LiMnGeO4 (P21/m)

The starting structure is that of LiVSiO4 (Cmcm), with V replaced by Mn, and Si replaced by Ge.

VASP relaxed the atoms and the lattice in PBE+U, with PBE PAW potentials (Li_sv, O, Mn_pv, Ge_d), a 520 eV cutoff, Gaussian smearing of 0.05 eV, U = 3.9 eV on Mn d and 5×4×3 k-points along the computed cell's own vectors. r2SCAN was run once at that geometry, with no U, from the same starting spins. The spins are collinear and spin–orbit coupling is left out, so no moment has an orbital part. An atom's moment is the part within a sphere round it, so the atoms' moments needn't add up to the cell's. In a test, such moments on V to Ni lay typically 0.2 to 0.4 μB from measured ordered moments. In a test, a search of spin orders like the one below ended with antiparallel spins for three in four known antiferromagnets, and with parallel ones for seven in eight ferromagnets.

Computing times, on virtual CPUs of a shared server
Method | k-points | Work | Runs | Total CPU time
PBE+U (VASP) | 5×4×3 | 1 cell of 28 atoms, relaxed | 10 | 7.6 h
r2SCAN (VASP) | 5×4×3 | 1 cell of 28 atoms, fixed geometry | 1 | 1.7 h
A total includes any relaxation, mostly from another method's geometry, and further runs for band edges, spin states, other properties or references, whose cells and meshes can differ.

A machine-learned potential finds that the relaxed structure, once disturbed, distorts and gains about 15 meV per atom or more. The PBE+U formation energy is against the pure elements, each relaxed by the same method but with no U on Mn. It includes the fitted corrections of Wang et al. (2021) that the Materials Project uses: −0.687 eV for each O and −1.668 eV for each Mn. In a test on known compounds, such values lay typically 0.05 eV per atom from measured enthalpies, and over 0.18 in one case of ten. It doesn't show whether the crystal is stable against other compounds.

Property | Method and value
Net spin moment of the 28-atom cell | PBE+U gives 0.00 μB, r2SCAN gives 0.00 μB
Formation energy | PBE+U gives −2.140 eV/atom
Volume | PBE+U gives 10.76 Å³ per atom

In PBE+U the state given has antiparallel spins that cancel, and a gap at the computed k-points. Its spins started with sizes of 5 μB on Mn. The cell was doubled to hold this order. The crystal was first relaxed from a start with parallel spins, and two other patterns of signs were then tried at that geometry. The lower lay 2 meV per atom of Mn below the first state, so it was relaxed in its turn and is the one given. The first had parallel spins, with a net moment of 16.00 μB for this cell. So small a difference leaves the true order open. The relaxation kept the symmetry of the atoms and their starting spins. Any distortions of under 0.02 Å were then averaged out. The crystal started in the space group Cmcm and ended in P21/m. That change may belong to this one state at 0 K, and need not be seen in a sample.

The crystal is monoclinic (P21/m). Its 28-atom cell in JSON:
{"lattice_angstrom": [[-2.8559, 4.2028, 0.0], [0.0, 0.0, -6.3519], [-8.4762, -4.1408, 0.0]], "species": ["Li", "Li", "Li", "Li", "O", "O", "O", "O", "O", "O", "O", "O", "O", "O", "O", "O", "O", "O", "O", "O", "Mn", "Mn", "Mn", "Mn", "Ge", "Ge", "Ge", "Ge"], "fractional": [[0.5009, 0.75, 0.8359], [0.9991, 0.25, 0.6641], [0.0009, 0.75, 0.3359], [0.4991, 0.25, 0.1641], [0.9033, 0.75, 0.8682], [0.843, 0.25, 0.8739], [0.5967, 0.25, 0.6318], [0.657, 0.75, 0.6261], [0.1598, 0.9807, 0.6137], [0.3402, 0.4807, 0.8863], [0.1598, 0.5193, 0.6137], [0.3402, 0.0193, 0.8863], [0.4033, 0.75, 0.3682], [0.343, 0.25, 0.3739], [0.0967, 0.25, 0.1318], [0.157, 0.75, 0.1261], [0.6598, 0.9807, 0.1137], [0.8402, 0.4807, 0.3863], [0.6598, 0.5193, 0.1137], [0.8402, 0.0193, 0.3863], [0.0, 0.0, 0.0], [0.0, 0.5, 0.0], [0.5, 0.0, 0.5], [0.5, 0.5, 0.5], [0.514, 0.25, 0.8261], [0.986, 0.75, 0.6739], [0.014, 0.25, 0.3261], [0.486, 0.75, 0.1739]]}

Spin moments in μB, in the same order of atoms:
PBE+U: 0.00 0.00 0.00 0.00 −0.01 0.03 0.01 −0.03 0.02 −0.02 0.02 −0.02 0.01 −0.03 −0.01 0.03 −0.02 0.02 −0.02 0.02 3.87 3.87 −3.87 −3.87 0.01 −0.01 −0.01 0.01
r2SCAN: 0.00 0.00 0.00 0.00 0.01 0.05 −0.01 −0.05 0.00 0.00 0.00 0.00 −0.01 −0.05 0.01 0.05 0.00 0.00 0.00 0.00 3.75 3.75 −3.75 −3.75 0.01 −0.01 −0.01 0.01